Relaxed structures from a DFT study of Zn on Mo's site in MoS2 (R3m)

They can include metastable forms and reference structures, such as a clean host or a free molecule. Learned potentials proposed many of the starting structures, and made any amorphous part.

A periodic cell (Mo15S32Zn, charge -2), relaxed in r2SCAN+rVV10:
48
Lattice="6.3508 -3.6667 -6.1949 0 7.3333 -6.1949 6.3508 3.6667 6.1949" pbc="T T T"
S 6.354 -1.691 -7.76
S 4.767 0.968 -7.772
S 7.943 0.966 -7.769
S 3.199 3.651 -7.762
S 6.353 3.678 -7.771
S 11.041 6.351 -7.76
S 1.66 6.356 -7.741
Zn 6.361 -3.654 -6.174
Mo 4.772 -0.834 -6.207
Mo 7.935 -0.836 -6.203
Mo 3.193 1.84 -6.2
Mo 9.515 1.841 -6.199
Mo 6.354 1.866 -6.204
Mo 1.642 4.536 -6.19
Mo 11.068 4.539 -6.199
Mo 4.782 4.576 -6.201
Mo 7.927 4.577 -6.204
Mo 3.228 7.302 -6.187
Mo 9.48 7.304 -6.205
S 6.351 -1.691 -4.64
S 4.77 0.965 -4.633
S 7.938 0.966 -4.631
S 3.211 3.644 -4.631
S 6.356 3.68 -4.636
S 9.502 3.65 -4.634
S 1.685 6.344 -4.619
S 4.794 6.406 -4.636
S 7.924 6.409 -4.642
S 11.038 6.356 -4.639
S 4.784 -0.923 -1.558
S 7.918 -0.924 -1.564
S 6.351 1.834 -1.555
S 4.766 4.577 -1.552
S 7.941 4.579 -1.554
S 3.157 7.315 -1.568
S 3.151 1.818 -1.54
S 9.555 1.823 -1.549
S 6.357 7.341 -1.54
Mo 6.354 0 -0.004
Mo 4.756 2.741 0
Mo 7.95 2.742 -0.005
Mo 6.354 5.496 0.002
S 3.149 1.825 1.54
S 9.557 1.822 1.53
S 6.351 7.343 1.54
S 6.356 1.835 1.55
S 4.763 4.577 1.554
S 7.945 4.576 1.552

A periodic cell (Mo15S32Zn, charge -2, atomic moments summing to 1.7 μB), relaxed in r2SCAN+rVV10:
48
Lattice="6.3508 -3.6667 -6.1949 0 7.3333 -6.1949 6.3508 3.6667 6.1949" pbc="T T T"
S 6.354 -1.697 -7.77
S 4.766 0.969 -7.772
S 7.944 0.966 -7.77
S 6.353 3.677 -7.765
S 11.064 6.378 -7.751
S 1.635 6.382 -7.736
Zn 6.356 -3.628 -6.168
Mo 4.769 -0.825 -6.205
Mo 7.942 -0.827 -6.201
Mo 3.191 1.848 -6.202
Mo 9.518 1.848 -6.202
Mo 6.354 1.86 -6.205
Mo 4.775 4.58 -6.201
Mo 7.933 4.581 -6.203
Mo 3.227 7.286 -6.19
Mo 9.479 7.283 -6.201
S 6.353 -1.689 -4.627
S 4.767 0.968 -4.635
S 7.942 0.969 -4.634
S 3.196 3.653 -4.632
S 6.355 3.677 -4.642
S 9.514 3.656 -4.635
S 1.659 6.366 -4.623
S 4.793 6.402 -4.631
S 7.919 6.401 -4.634
S 11.056 6.372 -4.637
S 4.785 -0.927 -1.565
S 7.917 -0.929 -1.57
S 6.353 1.831 -1.558
S 4.765 4.571 -1.555
S 7.945 4.573 -1.556
S 3.168 7.325 -1.57
S 6.355 7.318 -1.551
S 9.539 7.327 -1.568
S 3.15 1.818 -1.535
S 9.559 1.82 -1.54
Mo 6.354 -0.003 -0.004
Mo 4.761 2.739 -0.001
Mo 7.948 2.739 -0.004
Mo 6.354 5.487 -0.001
Mo 4.748 8.19 -0.002
Mo 7.961 8.19 0.004
S 3.148 1.825 1.535
S 9.562 1.821 1.527
S 6.352 7.317 1.548
S 6.356 1.833 1.553
S 4.761 4.572 1.552
S 7.949 4.571 1.551

A periodic cell (Mo15S32Zn), relaxed in r2SCAN+rVV10:
48
Lattice="6.3508 -3.6667 -6.1949 0 7.3333 -6.1949 6.3508 3.6667 6.1949" pbc="T T T"
S 6.351 -1.659 -7.792
S 4.761 0.984 -7.765
S 6.349 3.675 -7.77
S 7.9 6.395 -7.77
S 11.039 6.37 -7.774
S 1.611 6.393 -7.729
S 4.77 6.412 -7.749
Zn 6.323 -3.565 -6.162
Mo 7.948 -0.851 -6.196
Mo 4.8 -0.823 -6.213
Mo 6.357 1.866 -6.203
Mo 4.773 4.576 -6.199
Mo 7.926 4.576 -6.204
Mo 9.489 7.242 -6.215
Mo 3.188 7.285 -6.179
S 6.345 -1.648 -4.603
S 4.761 0.976 -4.643
S 7.955 0.964 -4.64
S 3.187 3.653 -4.637
S 6.354 3.677 -4.635
S 9.527 3.656 -4.649
S 1.643 6.369 -4.616
S 4.788 6.406 -4.637
S 7.913 6.395 -4.637
S 11.036 6.373 -4.631
S 6.362 1.829 -1.569
S 1.607 4.625 -1.561
S 4.779 4.557 -1.559
S 7.947 4.56 -1.565
S 3.179 7.315 -1.558
S 6.357 7.303 -1.561
S 9.526 7.329 -1.559
S 3.154 1.827 -1.536
S 9.579 1.812 -1.543
Mo 6.354 0.013 -0.004
Mo 4.777 2.729 0.001
Mo 7.953 2.731 -0.008
Mo 3.192 5.5 -0.004
Mo 6.365 5.477 -0.002
Mo 9.524 5.508 -0.007
Mo 4.777 8.199 -0.008
Mo 7.945 8.219 0.007
S 3.157 1.838 1.549
S 9.581 1.81 1.514
S 6.371 1.83 1.563
S 4.779 4.56 1.559
S 7.95 4.557 1.555
S 6.348 7.302 1.555

A periodic cell (Mo15S32Zn, atomic moments summing to 1.7 μB), relaxed in r2SCAN+rVV10:
48
Lattice="6.3508 -3.6667 -6.1949 0 7.3333 -6.1949 6.3508 3.6667 6.1949" pbc="T T T"
S 6.362 -1.705 -7.767
S 4.76 0.96 -7.762
S 7.949 0.958 -7.761
S 3.19 3.654 -7.755
S 6.349 3.674 -7.766
S 11.031 6.354 -7.773
S 1.655 6.375 -7.748
Zn 6.348 -3.634 -6.158
Mo 4.781 -0.854 -6.206
Mo 7.94 -0.85 -6.198
Mo 6.354 1.859 -6.201
Mo 1.632 4.559 -6.188
Mo 4.777 4.581 -6.199
Mo 7.928 4.579 -6.204
Mo 11.07 4.552 -6.201
Mo 3.228 7.306 -6.187
Mo 9.481 7.294 -6.215
S 6.358 -1.702 -4.626
S 4.76 0.956 -4.64
S 7.948 0.962 -4.636
S 3.201 3.647 -4.636
S 9.505 3.648 -4.64
S 6.354 3.678 -4.638
S 1.69 6.356 -4.602
S 4.797 6.41 -4.632
S 7.921 6.409 -4.64
S 11.022 6.351 -4.625
S 4.783 -0.92 -1.562
S 7.91 -0.926 -1.572
S 6.354 1.836 -1.564
S 9.555 1.825 -1.556
S 4.773 4.575 -1.559
S 7.937 4.576 -1.562
S 3.158 7.312 -1.567
S 3.162 1.824 -1.542
S 6.359 7.342 -1.547
Mo 6.355 0.01 -0.005
Mo 4.765 2.744 -0.001
Mo 7.95 2.741 -0.008
Mo 3.18 5.501 -0.006
Mo 6.355 5.496 -0.002
Mo 9.526 5.501 -0.005
S 3.165 1.832 1.547
S 9.556 1.82 1.529
S 6.352 7.342 1.544
S 6.361 1.837 1.555
S 4.772 4.577 1.557
S 7.939 4.571 1.554

A periodic cell (Mo15S32Zn, charge +2), relaxed in r2SCAN+rVV10:
48
Lattice="6.3508 -3.6667 -6.1949 0 7.3333 -6.1949 6.3508 3.6667 6.1949" pbc="T T T"
S 6.354 -1.718 -7.784
S 4.755 0.954 -7.754
S 6.351 3.67 -7.762
S 1.665 6.385 -7.755
S 11.027 6.378 -7.781
S 3.187 3.655 -7.743
Zn 6.358 -3.639 -6.168
Mo 4.78 -0.867 -6.207
Mo 7.929 -0.868 -6.198
Mo 6.355 1.853 -6.198
Mo 1.636 4.584 -6.186
Mo 4.782 4.58 -6.195
Mo 7.928 4.58 -6.201
Mo 11.074 4.585 -6.2
Mo 3.233 7.291 -6.189
Mo 9.475 7.291 -6.218
S 6.353 -1.732 -4.625
S 4.754 0.945 -4.645
S 7.956 0.949 -4.643
S 3.196 3.644 -4.641
S 9.516 3.649 -4.648
S 6.357 3.672 -4.633
S 1.702 6.363 -4.594
S 4.806 6.41 -4.625
S 7.916 6.411 -4.635
S 11.018 6.369 -4.619
S 4.792 -0.923 -1.566
S 7.903 -0.926 -1.576
S 6.35 1.839 -1.569
S 9.543 1.83 -1.56
S 1.602 4.616 -1.557
S 4.777 4.576 -1.565
S 7.931 4.579 -1.566
S 3.167 7.316 -1.555
S 3.162 1.823 -1.544
S 6.357 7.353 -1.548
Mo 6.355 0.014 -0.004
Mo 4.767 2.743 -0.003
Mo 7.943 2.743 -0.009
Mo 3.194 5.494 -0.005
Mo 6.355 5.508 -0.004
Mo 9.516 5.494 -0.003
S 3.166 1.829 1.546
S 9.545 1.823 1.531
S 6.352 7.348 1.546
S 6.358 1.839 1.558
S 4.779 4.576 1.558
S 7.93 4.573 1.557

A periodic cell (Mo15S32Zn, charge -1, atomic moments summing to 0.8 μB), relaxed in r2SCAN+rVV10:
48
Lattice="6.3508 -3.6667 -6.1949 0 7.3333 -6.1949 6.3508 3.6667 6.1949" pbc="T T T"
S 6.354 -1.704 -7.773
S 4.761 0.961 -7.766
S 3.191 3.656 -7.755
S 6.353 3.673 -7.766
S 11.051 6.379 -7.76
S 1.649 6.383 -7.746
Zn 6.355 -3.634 -6.171
Mo 4.77 -0.844 -6.205
Mo 7.939 -0.845 -6.202
Mo 3.181 1.835 -6.2
Mo 6.355 1.856 -6.204
Mo 1.632 4.553 -6.192
Mo 4.783 4.58 -6.2
Mo 7.927 4.58 -6.202
Mo 11.078 4.553 -6.199
Mo 3.231 7.29 -6.192
Mo 9.478 7.29 -6.201
S 6.353 -1.702 -4.628
S 4.764 0.958 -4.638
S 7.946 0.959 -4.638
S 3.2 3.648 -4.637
S 6.356 3.671 -4.639
S 9.511 3.651 -4.64
S 1.67 6.369 -4.619
S 4.796 6.404 -4.63
S 7.918 6.404 -4.633
S 11.045 6.374 -4.631
S 4.788 -0.926 -1.567
S 7.916 -0.927 -1.57
S 6.352 1.83 -1.561
S 1.597 4.625 -1.569
S 4.77 4.572 -1.557
S 7.937 4.574 -1.558
S 3.164 7.32 -1.563
S 3.153 1.823 -1.54
S 9.553 1.826 -1.545
S 6.355 7.339 -1.543
Mo 6.355 -0.001 -0.004
Mo 4.768 2.74 -0.001
Mo 7.941 2.74 -0.004
Mo 3.178 5.502 -0.006
Mo 6.355 5.495 -0.001
S 3.152 1.827 1.537
S 9.557 1.825 1.531
S 6.353 7.339 1.54
S 6.356 1.83 1.557
S 4.769 4.572 1.555
S 7.941 4.571 1.555

A periodic cell (Mo15S32Zn, charge -1, atomic moments summing to 2.6 μB), relaxed in r2SCAN+rVV10:
48
Lattice="6.3508 -3.6667 -6.1949 0 7.3333 -6.1949 6.3508 3.6667 6.1949" pbc="T T T"
Zn 6.357 3.681 -12.359
S 6.354 -1.729 -7.766
S 4.763 0.953 -7.766
S 3.199 3.654 -7.763
S 6.353 3.672 -7.763
S 11.046 6.376 -7.757
S 1.657 6.378 -7.747
Mo 4.761 -0.85 -6.202
Mo 7.947 -0.85 -6.199
Mo 3.184 1.84 -6.202
Mo 6.354 1.852 -6.204
Mo 1.644 4.55 -6.192
Mo 4.779 4.581 -6.2
Mo 7.93 4.581 -6.202
Mo 11.064 4.551 -6.198
Mo 3.242 7.307 -6.193
Mo 9.467 7.307 -6.201
S 6.354 -1.726 -4.632
S 4.764 0.952 -4.638
S 7.945 0.954 -4.637
S 3.206 3.647 -4.633
S 6.355 3.672 -4.642
S 9.504 3.65 -4.635
S 1.684 6.361 -4.613
S 4.797 6.405 -4.629
S 7.916 6.405 -4.631
S 11.032 6.366 -4.624
S 4.79 -0.926 -1.57
S 7.916 -0.927 -1.572
S 6.353 1.832 -1.56
S 1.595 4.618 -1.571
S 4.771 4.58 -1.559
S 7.937 4.582 -1.56
S 3.157 7.319 -1.57
S 3.164 1.825 -1.543
S 9.543 1.828 -1.548
S 6.356 7.35 -1.544
Mo 6.354 -0.002 -0.004
Mo 4.766 2.749 -0.003
Mo 7.942 2.749 -0.005
Mo 3.173 5.506 -0.007
Mo 6.354 5.501 -0.003
S 3.165 1.83 1.54
S 9.544 1.829 1.535
S 6.353 7.349 1.54
S 6.355 1.834 1.552
S 4.769 4.581 1.553
S 7.94 4.58 1.553

A periodic cell (Mo15S32Zn, charge +1, atomic moments summing to 0.8 μB), relaxed in r2SCAN+rVV10:
48
Lattice="6.3508 -3.6667 -6.1949 0 7.3333 -6.1949 6.3508 3.6667 6.1949" pbc="T T T"
S 6.354 -1.686 -7.779
S 4.756 0.97 -7.758
S 7.954 0.964 -7.754
S 6.351 3.677 -7.765
S 11.052 6.376 -7.774
S 1.637 6.385 -7.748
Zn 6.347 -3.59 -6.162
Mo 4.786 -0.839 -6.206
Mo 7.927 -0.841 -6.197
Mo 6.355 1.863 -6.199
Mo 1.612 4.551 -6.191
Mo 4.776 4.581 -6.198
Mo 7.933 4.58 -6.203
Mo 3.21 7.27 -6.187
Mo 9.498 7.268 -6.215
S 6.353 -1.681 -4.614
S 4.754 0.964 -4.642
S 7.956 0.967 -4.639
S 3.191 3.65 -4.636
S 6.357 3.679 -4.636
S 9.522 3.654 -4.643
S 1.668 6.366 -4.608
S 4.796 6.407 -4.631
S 7.924 6.407 -4.64
S 11.049 6.371 -4.629
S 4.782 -0.923 -1.562
S 7.912 -0.926 -1.572
S 6.352 1.833 -1.567
S 4.772 4.563 -1.561
S 7.938 4.566 -1.563
S 3.172 7.318 -1.564
S 6.357 7.32 -1.556
S 9.534 7.325 -1.559
S 3.145 1.818 -1.535
S 9.562 1.823 -1.55
Mo 6.356 0.012 -0.005
Mo 4.764 2.733 -0.001
Mo 7.947 2.733 -0.007
Mo 3.192 5.501 -0.005
Mo 6.356 5.485 -0.004
Mo 9.519 5.502 -0.005
Mo 4.748 8.214 -0.008
S 3.149 1.825 1.541
S 9.564 1.817 1.525
S 6.351 7.319 1.548
S 6.359 1.832 1.56
S 4.773 4.564 1.558
S 7.939 4.562 1.555

A periodic cell (Mo15S32Zn, charge +1, atomic moments summing to 2.4 μB), relaxed in r2SCAN+rVV10:
48
Lattice="6.3508 -3.6667 -6.1949 0 7.3333 -6.1949 6.3508 3.6667 6.1949" pbc="T T T"
S 6.359 -1.691 -7.773
S 4.756 0.966 -7.759
S 7.953 0.966 -7.759
S 3.198 3.655 -7.767
S 6.351 3.68 -7.76
S 1.622 6.367 -7.72
S 11.076 6.356 -7.738
Zn 6.347 -3.595 -6.169
Mo 4.778 -0.847 -6.203
Mo 7.937 -0.845 -6.199
Mo 6.354 1.862 -6.199
Mo 1.63 4.519 -6.195
Mo 4.769 4.587 -6.198
Mo 7.937 4.586 -6.202
Mo 3.235 7.312 -6.192
Mo 9.476 7.306 -6.203
S 11.066 6.353 -4.655
S 6.358 -1.687 -4.622
S 4.757 0.964 -4.638
S 7.953 0.967 -4.637
S 3.202 3.653 -4.623
S 6.355 3.684 -4.64
S 9.506 3.655 -4.629
S 1.641 6.357 -4.647
S 4.793 6.408 -4.626
S 7.92 6.408 -4.631
S 4.784 -0.923 -1.57
S 7.918 -0.925 -1.575
S 6.355 1.836 -1.564
S 9.554 1.823 -1.553
S 4.77 4.568 -1.562
S 7.94 4.569 -1.561
S 3.155 7.316 -1.577
S 6.356 7.314 -1.555
S 3.158 1.823 -1.548
Mo 6.354 0.008 -0.005
Mo 4.76 2.74 -0.004
Mo 7.952 2.739 -0.006
Mo 3.186 5.507 -0.004
Mo 6.355 5.482 -0.003
Mo 9.523 5.507 -0.003
Mo 4.725 8.184 -0.008
S 3.163 1.832 1.545
S 9.552 1.826 1.538
S 6.351 7.317 1.546
S 6.358 1.836 1.554
S 4.771 4.57 1.556
S 7.94 4.567 1.556

A periodic cell (Mo15S32Zn, charge -4), relaxed in r2SCAN+rVV10:
48
Lattice="6.3508 -3.6667 -6.1949 0 7.3333 -6.1949 6.3508 3.6667 6.1949" pbc="T T T"
S 6.351 -1.751 -7.763
S 6.351 3.668 -7.776
S 1.644 6.378 -7.754
S 11.06 6.378 -7.751
Zn 6.348 -3.646 -6.203
Mo 4.74 -0.845 -6.209
Mo 7.963 -0.845 -6.209
Mo 3.212 1.848 -6.216
Mo 6.352 1.841 -6.218
Mo 9.492 1.848 -6.216
Mo 1.647 4.524 -6.214
Mo 11.056 4.523 -6.212
Mo 4.775 4.575 -6.216
Mo 7.929 4.575 -6.215
Mo 3.251 7.315 -6.208
Mo 6.352 7.303 -6.212
Mo 9.454 7.316 -6.206
S 6.352 -1.744 -4.652
S 6.351 3.667 -4.659
S 1.647 6.372 -4.663
S 11.054 6.37 -4.659
S 4.77 0.947 -4.642
S 7.933 0.947 -4.642
S 9.496 3.65 -4.643
S 3.206 3.65 -4.645
S 4.788 6.4 -4.643
S 7.915 6.4 -4.641
S 4.785 -0.928 -1.583
S 7.919 -0.928 -1.582
S 3.164 1.824 -1.551
S 6.351 1.827 -1.561
S 9.536 1.823 -1.55
S 1.581 4.608 -1.59
S 4.757 4.585 -1.564
S 7.944 4.586 -1.564
S 11.121 4.607 -1.59
S 3.147 7.322 -1.589
S 6.35 7.348 -1.554
S 9.555 7.32 -1.59
Mo 4.757 2.745 -0.014
Mo 7.946 2.745 -0.014
Mo 6.351 5.505 -0.016
S 3.166 1.823 1.522
S 6.351 1.828 1.534
S 9.537 1.824 1.523
S 4.755 4.586 1.533
S 7.947 4.587 1.533
S 6.352 7.349 1.515

A periodic cell (Mo15S32Zn, charge -3, atomic moments summing to 0.9 μB), relaxed in r2SCAN+rVV10:
48
Lattice="6.3508 -3.6667 -6.1949 0 7.3333 -6.1949 6.3508 3.6667 6.1949" pbc="T T T"
Zn 6.359 3.673 -12.366
S 6.355 -1.713 -7.752
S 4.771 0.962 -7.776
S 7.938 0.961 -7.774
S 3.204 3.655 -7.769
S 6.353 3.677 -7.765
S 1.646 6.366 -7.733
S 11.057 6.362 -7.747
Mo 4.76 -0.83 -6.204
Mo 7.947 -0.83 -6.201
Mo 3.207 1.849 -6.202
Mo 6.354 1.858 -6.205
Mo 9.501 1.85 -6.201
Mo 1.647 4.522 -6.192
Mo 11.062 4.523 -6.197
Mo 4.778 4.579 -6.201
Mo 7.932 4.58 -6.203
Mo 3.242 7.31 -6.19
Mo 6.355 7.319 -6.199
Mo 9.467 7.311 -6.2
S 6.353 -1.709 -4.645
S 4.773 0.962 -4.63
S 7.935 0.963 -4.629
S 3.213 3.648 -4.627
S 6.356 3.678 -4.644
S 9.498 3.652 -4.629
S 1.67 6.353 -4.628
S 4.792 6.404 -4.632
S 7.922 6.406 -4.636
S 11.049 6.361 -4.643
S 4.784 -0.925 -1.565
S 7.921 -0.926 -1.568
S 7.946 4.584 -1.551
S 3.153 7.32 -1.575
S 3.155 1.819 -1.539
S 6.352 1.831 -1.549
S 9.551 1.822 -1.545
S 4.761 4.583 -1.549
S 6.356 7.342 -1.538
Mo 4.755 2.744 -0.001
Mo 7.952 2.745 -0.004
Mo 6.354 5.5 0
S 3.155 1.825 1.538
S 6.355 1.833 1.544
S 9.553 1.823 1.531
S 4.757 4.583 1.548
S 7.951 4.581 1.547
S 6.352 7.343 1.536

A periodic cell (Mo15S32Zn, charge +1, atomic moments summing to 0.8 μB), relaxed in r2SCAN+rVV10:
48
Lattice="6.3508 -3.6667 -6.1949 0 7.3333 -6.1949 6.3508 3.6667 6.1949" pbc="T T T"
Zn 6.438 3.672 -11.931
S 6.344 -1.682 -7.775
S 7.946 0.979 -7.778
S 6.335 3.699 -7.787
S 1.525 6.461 -7.617
Mo 4.774 -0.822 -6.261
Mo 9.484 7.287 -6.271
Mo 7.91 -0.823 -6.225
Mo 6.346 1.88 -6.227
Mo 4.767 4.597 -6.207
Mo 7.923 4.597 -6.227
Mo 11.088 4.566 -6.2
Mo 3.209 7.288 -6.169
Mo 1.605 4.558 -6.15
S 4.746 0.968 -4.677
S 7.945 0.987 -4.666
S 6.354 3.691 -4.657
S 9.501 3.666 -4.658
S 7.919 6.428 -4.673
S 6.337 -1.623 -4.609
S 3.204 3.638 -4.634
S 4.814 6.42 -4.636
S 10.987 6.366 -4.601
S 1.779 6.311 -4.481
S 4.745 -0.907 -1.57
S 7.891 -0.914 -1.603
S 6.33 1.847 -1.598
S 9.547 1.843 -1.602
S 4.764 4.583 -1.582
S 7.922 4.593 -1.59
S 11.094 4.667 -1.597
S 3.176 7.345 -1.579
S 9.502 7.364 -1.557
S 11.073 -0.913 -1.549
S 3.127 1.82 -1.545
S 6.355 7.356 -1.547
Mo 6.34 0.027 -0.031
Mo 4.753 2.75 -0.023
Mo 7.934 2.75 -0.048
Mo 3.183 5.52 -0.029
Mo 6.346 5.501 -0.017
Mo 9.509 5.519 -0.027
S 9.554 1.832 1.473
S 3.144 1.853 1.531
S 6.355 1.851 1.528
S 4.76 4.578 1.536
S 7.932 4.567 1.529
S 6.332 7.316 1.559

A periodic cell (Mo15S32Zn, charge +1, atomic moments summing to 0.9 μB), relaxed in r2SCAN+rVV10:
48
Lattice="6.3508 -3.6667 -6.1949 0 7.3333 -6.1949 6.3508 3.6667 6.1949" pbc="T T T"
S 6.342 -1.618 -7.825
S 1.713 6.339 -7.837
S 4.746 0.973 -7.73
S 7.953 0.999 -7.745
S 3.19 3.643 -7.744
S 6.36 3.686 -7.738
S 9.522 3.676 -7.716
S 7.938 6.417 -7.711
S 11.068 6.397 -7.701
Mo 4.776 -0.833 -6.173
Mo 7.921 -0.83 -6.217
Mo 3.163 1.84 -6.174
Mo 9.536 1.843 -6.172
Mo 6.349 1.869 -6.177
Mo 4.771 4.585 -6.185
Mo 7.926 4.585 -6.159
Mo 3.208 7.274 -6.23
Mo 11.091 4.558 -6.144
Mo 9.493 7.272 -6.106
S 6.352 -1.727 -4.661
S 1.589 6.413 -4.694
S 4.753 0.972 -4.614
S 7.947 0.951 -4.627
S 9.508 3.646 -4.596
S 3.175 3.671 -4.627
S 6.337 3.681 -4.608
S 4.754 6.417 -4.629
S 7.882 6.408 -4.585
S 11.019 6.368 -4.561
S 4.814 -0.925 -1.562
S 3.154 1.839 -1.556
S 6.362 1.837 -1.539
S 9.555 1.811 -1.484
S 4.767 4.579 -1.539
S 7.931 4.563 -1.527
S 6.333 7.323 -1.529
Mo 6.347 0.016 0.024
Mo 4.758 2.74 0.008
Mo 7.939 2.737 0.039
Mo 6.348 5.492 0.025
Mo 7.958 8.219 -0.009
S 3.128 1.817 1.519
S 6.332 1.838 1.588
S 9.561 1.84 1.587
S 4.763 4.562 1.579
S 7.93 4.575 1.589
S 6.362 7.333 1.571
Zn 6.437 3.781 5.964

A periodic cell (Mo15S32Zn, atomic moments summing to 1.7 μB), relaxed in r2SCAN+rVV10:
48
Lattice="6.3508 -3.6667 -6.1949 0 7.3333 -6.1949 6.3508 3.6667 6.1949" pbc="T T T"
Zn 6.32 3.646 -12.159
S 6.33 -1.706 -7.762
S 7.936 0.98 -7.776
S 6.348 3.689 -7.774
S 9.516 3.679 -7.755
S 1.635 6.387 -7.738
S 11.091 6.421 -7.696
Mo 4.755 -0.833 -6.213
Mo 7.9 -0.837 -6.233
Mo 9.521 1.848 -6.209
Mo 6.341 1.87 -6.213
Mo 1.632 4.558 -6.192
Mo 4.768 4.589 -6.211
Mo 7.921 4.593 -6.203
Mo 11.061 4.568 -6.172
Mo 3.217 7.291 -6.227
Mo 9.465 7.317 -6.18
S 7.934 0.961 -4.656
S 6.336 -1.692 -4.633
S 4.748 0.97 -4.646
S 9.487 3.649 -4.633
S 3.197 3.652 -4.64
S 6.341 3.686 -4.647
S 1.701 6.35 -4.597
S 4.778 6.419 -4.649
S 7.89 6.421 -4.634
S 10.966 6.348 -4.549
S 4.786 -0.917 -1.582
S 7.924 -0.908 -1.565
S 3.132 1.83 -1.57
S 6.341 1.846 -1.574
S 4.759 4.592 -1.571
S 7.92 4.591 -1.566
S 11.096 4.637 -1.578
S 9.529 7.33 -1.572
S 9.533 1.83 -1.547
S 6.334 7.365 -1.537
Mo 6.341 0.016 -0.016
Mo 4.741 2.751 -0.024
Mo 7.928 2.756 -0.011
Mo 6.339 5.507 -0.005
Mo 9.516 5.513 -0.014
S 3.13 1.828 1.506
S 6.33 1.849 1.54
S 9.529 1.849 1.538
S 4.753 4.577 1.543
S 7.924 4.587 1.547
S 6.345 7.345 1.55

A periodic cell (Mo15S32Zn, atomic moments summing to 1.7 μB), relaxed in r2SCAN+rVV10:
48
Lattice="6.3508 -3.6667 -6.1949 0 7.3333 -6.1949 6.3508 3.6667 6.1949" pbc="T T T"
Zn 6.401 3.545 -11.907
S 6.358 -1.711 -7.78
S 6.341 3.677 -7.771
S 7.9 6.394 -7.775
S 4.754 6.406 -7.749
S 11.076 6.386 -7.691
S 1.543 6.431 -7.604
Mo 4.789 -0.855 -6.264
Mo 7.932 -0.855 -6.234
Mo 6.352 1.851 -6.218
Mo 11.059 4.537 -6.164
Mo 4.772 4.573 -6.193
Mo 7.925 4.57 -6.205
Mo 3.23 7.298 -6.156
Mo 9.468 7.275 -6.233
Mo 1.634 4.541 -6.131
S 6.347 -1.713 -4.652
S 4.762 0.928 -4.668
S 7.939 0.94 -4.655
S 3.22 3.611 -4.617
S 9.483 3.623 -4.627
S 6.353 3.66 -4.644
S 4.814 6.401 -4.623
S 7.911 6.402 -4.645
S 1.794 6.29 -4.464
S 10.944 6.313 -4.546
S 6.343 1.826 -1.576
S 9.548 1.807 -1.586
S 1.6 4.627 -1.583
S 4.773 4.577 -1.562
S 7.926 4.582 -1.569
S 11.102 4.642 -1.592
S 3.172 7.322 -1.559
S 3.157 1.799 -1.546
S 9.511 7.342 -1.545
S 6.357 7.356 -1.51
Mo 6.349 -0.004 -0.014
Mo 4.761 2.738 -0.012
Mo 7.949 2.734 -0.032
Mo 3.177 5.494 -0.012
Mo 6.352 5.488 0.007
Mo 9.523 5.496 -0.014
S 3.159 1.837 1.54
S 6.363 1.832 1.537
S 9.564 1.811 1.49
S 7.944 4.551 1.544
S 4.763 4.563 1.552
S 6.342 7.313 1.578

A periodic cell (Mo15S32Zn, charge -2, atomic moments summing to 1.7 μB), relaxed in r2SCAN+rVV10:
48
Lattice="6.3508 -3.6667 -6.1949 0 7.3333 -6.1949 6.3508 3.6667 6.1949" pbc="T T T"
Zn 6.393 3.609 -12.171
S 6.386 -1.706 -7.782
S 4.79 0.968 -7.79
S 3.203 3.666 -7.766
S 6.38 3.677 -7.782
S 1.626 6.404 -7.69
S 11.135 6.406 -7.7
Mo 4.799 -0.833 -6.232
Mo 3.219 1.844 -6.215
Mo 6.383 1.858 -6.227
Mo 1.638 4.517 -6.175
Mo 4.804 4.576 -6.212
Mo 7.961 4.577 -6.216
Mo 3.264 7.283 -6.199
Mo 9.506 7.28 -6.201
S 6.387 -1.701 -4.659
S 4.8 0.957 -4.656
S 7.971 0.96 -4.66
S 6.385 3.669 -4.657
S 3.235 3.64 -4.635
S 9.533 3.642 -4.643
S 1.738 6.34 -4.575
S 11.03 6.334 -4.582
S 4.83 6.396 -4.642
S 7.939 6.394 -4.643
S 4.812 -0.934 -1.579
S 7.955 -0.932 -1.58
S 3.181 1.807 -1.557
S 6.385 1.824 -1.576
S 9.584 1.808 -1.555
S 1.622 4.637 -1.601
S 4.797 4.573 -1.573
S 7.973 4.572 -1.568
S 3.211 7.336 -1.577
S 6.387 7.326 -1.547
Mo 6.384 -0.009 -0.02
Mo 4.791 2.737 -0.024
Mo 7.977 2.735 -0.02
Mo 1.619 2.838 -0.042
Mo 3.198 5.513 -0.027
Mo 6.384 5.483 -0.01
Mo 4.777 8.183 0.01
S 3.178 1.828 1.511
S 6.381 1.829 1.534
S 9.588 1.822 1.514
S 4.785 4.565 1.534
S 7.978 4.563 1.538
S 6.379 7.3 1.555
